Relaxed structures from a DFT study of SnO2 (P42/mnm) with Sb on 6.25% of the Sn sites (1.7×10²¹ cm⁻³); periodic array of neutral dopants, at the undoped r2SCAN lattice

They can include metastable forms, forms that only their symmetry keeps from distorting, and reference structures, such as a clean host or a free molecule. Many lattices were held, and may come from another functional.

A doped cell (Sn15SbO32), relaxed in r2SCAN on the undoped crystal's lattice:
{"group": "Fmmm", "cell": {"a": 12.804, "b": 13.461, "c": 13.461}, "sites": [["O", "8i", 0, 0, 0.1492], ["O", "8i", 0, 0, 0.3462], ["O", "16j", 0.25, 0.25, 0.0968], ["O", "16m", 0, 0.2497, 0.4028], ["O", "16n", 0.2492, 0, 0.1522], ["O", "16o", 0.1211, 0.0957, 0], ["O", "16o", 0.1251, 0.0968, 0.5], ["O", "32p", 0.1249, 0.1525, 0.2493], ["Sb", "4a", 0, 0, 0], ["Sn", "4b", 0, 0, 0.5], ["Sn", "8c", 0, 0.25, 0.25], ["Sn", "8f", 0.25, 0.25, 0.25], ["Sn", "8g", 0.2495, 0, 0.5], ["Sn", "16n", 0.1255, 0, 0.2505], ["Sn", "16o", 0.1247, 0.2489, 0.5]]}
